Orthorhombic V2MoS8 from first principles

This crystal was derived from V2MoO8 (Cmm2) by replacing O by S.

Structure relaxed by r2SCAN in the program VASP. Relaxed separately: PBEsol (VASP) and the machine-learned potential PET-OMAD-S.

Computing times, on virtual CPUs of a shared AMD EPYC server
Method | k-points | One run
r2SCAN (VASP) | 7×6×7 | not given
PBEsol (VASP) | 7×6×7 | not given
TASK (VASP) | 7×6×7 | not given
PET-OMAD-S | n/a | under 1 s on 1 CPU
PBEsol+DMFT (w2dynamics) | 8×6×8 | 36 min on 8 CPUs
One run is the wall time to compute the 11-atom cell from scratch, at fixed geometry with those k-points, plus any analysis of its bands, orbitals and charges, which differs between methods. DMFT's k-points and times are for primitive cells, which can have fewer atoms, and one run covers its bands and all the iterations of its loop.

The cell's proportions changed by 24% as it relaxed. A machine-learned potential finds that this structure, once disturbed, distorts and gains at least 16 meV per atom. The formation energy's elemental references include the S8 molecule. The density of states is a broadened average over interpolated bands, and can be 20% or more from the value at the Fermi level itself.

The crystal is orthorhombic (Cmm2). Its primitive cell in JSON:
{"lattice_angstrom": [[4.3998, 0.0, 0.0], [0.0, 0.0, 6.0931], [2.1999, -11.1974, 0.0]], "species": ["S", "S", "S", "S", "S", "S", "S", "S", "V", "V", "Mo"], "fractional": [[0.0, 0.6353, 0.0], [0.5, 0.095, 0.0], [0.0985, 0.1248, 0.8029], [0.9015, 0.1248, 0.1971], [0.1808, 0.6397, 0.6384], [0.8192, 0.6397, 0.3616], [0.2892, 0.0829, 0.4215], [0.7108, 0.0829, 0.5785], [0.1875, 0.9682, 0.625], [0.8125, 0.9682, 0.375], [0.0, 0.9756, 0.0]]}

Property | Method and value
Formation energy (eV/atom) | r2SCAN gives −0.489, PBEsol gives −0.363
Volume per atom (Å³) | r2SCAN gives 27.29, PBEsol gives 25.40, PET-OMAD-S gives 26.25
Density of states within 0.4 eV of E_F (states/eV per atom) | r2SCAN gives 0.33, PBEsol gives 0.37

It has no band gap in r2SCAN, and the states at the Fermi level are mainly S p and V d. Dynamical mean-field theory (PBEsol+DMFT in w2dynamics; U = 3.2 eV and J = 0.53 eV on Mo d; U = 4.9 eV and J = 0.64 eV on V d; a static U of 3 eV on S p) describes the paramagnet at 600 K. Such results depend on U and J, and some true Mott insulators stay metals. The paramagnet is a Fermi liquid. It has a mass enhancement of 1.1 and no large unscreened d moment.

At 0 K, PET-OMAD-S finds it unstable, with imaginary vibration at the zone centre (down to 58i cm⁻¹).